Relaxed structures: LiF2H

In LiF2H, every Li atom was replaced by Na or Ag. Each began in the structure of LiF2H, and the atoms and the lattice relaxed within its symmetry.

LiF2H (R-3m), relaxed in revPBE+D3(BJ) (VASP):
{"group": "R-3m", "cell": {"a": 3.008, "c": 13.257}, "sites": [["F", "6c", 0, 0, 0.4137], ["H", "3b", 0, 0, 0.5], ["Li", "3a", 0, 0, 0]]}

LiF2H (R-3m), relaxed in revTPSS (VASP):
{"group": "R-3m", "cell": {"a": 2.961, "c": 13.222}, "sites": [["F", "6c", 0, 0, 0.413], ["H", "3b", 0, 0, 0.5], ["Li", "3a", 0, 0, 0]]}

NaF2H (R-3m), relaxed in PBE (Quantum ESPRESSO):
{"group": "R-3m", "cell": {"a": 3.541, "c": 13.909}, "sites": [["F", "6c", 0, 0, 0.4174], ["H", "3b", 0, 0, 0.5], ["Na", "3a", 0, 0, 0]]}

NaF2H (R-3m), relaxed in revTPSS (VASP):
{"group": "R-3m", "cell": {"a": 3.474, "c": 13.89}, "sites": [["F", "6c", 0, 0, 0.417], ["H", "3b", 0, 0, 0.5], ["Na", "3a", 0, 0, 0]]}

AgF2H (R-3m), relaxed in PBE (Quantum ESPRESSO):
{"group": "R-3m", "cell": {"a": 3.84, "c": 14.079}, "sites": [["Ag", "3a", 0, 0, 0], ["F", "6c", 0, 0, 0.4184], ["H", "3b", 0, 0, 0.5]]}

AgF2H (R-3m), relaxed in revPBE+D3(BJ) (VASP):
{"group": "R-3m", "cell": {"a": 3.858, "c": 13.854}, "sites": [["Ag", "3a", 0, 0, 0], ["F", "6c", 0, 0, 0.4173], ["H", "3b", 0, 0, 0.5]]}

AgF2H (R-3m), relaxed in revTPSS (VASP):
{"group": "R-3m", "cell": {"a": 3.685, "c": 14.46}, "sites": [["Ag", "3a", 0, 0, 0], ["F", "6c", 0, 0, 0.4202], ["H", "3b", 0, 0, 0.5]]}
